Relaxed structures: FeCoPtNi

Superlattices of FeCoPtNi and FeCoPdNi were built with (0001) interfaces. Each has n planes of Pt and then n of Pd, and n was varied. Each stands free: its atoms and lattice relaxed, so the two kinds of layer share one in-plane lattice. The two pure crystals are given unstrained, in the same structure.

Fe2Co2PdPtNi2 (R3m), 2 + 2 superlattice, spin-polarized, relaxed in PBE:
{"group": "R3m", "cell": {"a": 2.662, "c": 99.395}, "sites": [["Co", "3a", 0, 0, 0.1873], ["Co", "3a", 0, 0, 0.4377], ["Co", "3a", 0, 0, 0.6881], ["Co", "3a", 0, 0, 0.9377], ["Fe", "3a", 0, 0, 0.0014], ["Fe", "3a", 0, 0, 0.251], ["Fe", "3a", 0, 0, 0.5008], ["Fe", "3a", 0, 0, 0.7511], ["Ni", "3a", 0, 0, 0.1237], ["Ni", "3a", 0, 0, 0.374], ["Ni", "3a", 0, 0, 0.6237], ["Ni", "3a", 0, 0, 0.8734], ["Pd", "3a", 0, 0, 0.0627], ["Pd", "3a", 0, 0, 0.8124], ["Pt", "3a", 0, 0, 0.3127], ["Pt", "3a", 0, 0, 0.5623]]}
